Relaxed structures: SnPt3Te8

The Sn and Pt atoms of SnPt3Te8 were arranged in different patterns on the sites that they share. All patterns used one cell of 24 atoms with 8 of these sites, and the atoms and the lattice relaxed.

SnPt3Te8 (P-3m1), relaxed in PBEsol (GPAW):
{"group": "P-3m1", "cell": {"a": 8.179, "c": 5.253}, "sites": [["Pt", "3e", 0, 0.5, 0], ["Sn", "1a", 0, 0, 0], ["Te", "2d", "1/3", "2/3", 0.7452], ["Te", "6i", 0.1792, 0.3585, 0.2773]]}

SnPt3Te8 (C2/m), relaxed in PBEsol (GPAW):
{"group": "C2/m", "cell": {"a": 10.553, "b": 8.17, "c": 8.833, "beta": 126.62}, "sites": [["Pt", "2c", 0, 0, 0.5], ["Pt", "4e", 0.25, 0.25, 0], ["Sn", "2d", 0, 0.5, 0.5], ["Te", "4i", 0.1869, 0, 0.1434], ["Te", "4i", 0.2043, 0.5, 0.1667], ["Te", "8j", 0.049, 0.2319, 0.3207]]}

SnPt3Te8 (P2/m), relaxed in PBEsol (GPAW):
{"group": "P2/m", "cell": {"a": 7.073, "b": 4.077, "c": 10.61, "beta": 90.49}, "sites": [["Pt", "1a", 0, 0, 0], ["Pt", "1c", 0, 0, 0.5], ["Pt", "1h", 0.5, 0.5, 0.5], ["Sn", "1e", 0.5, 0.5, 0], ["Te", "2m", 0.3085, 0, 0.1519], ["Te", "2m", 0.3339, 0, 0.6259], ["Te", "2n", 0.1426, 0.5, 0.8607], ["Te", "2n", 0.1649, 0.5, 0.3767]]}
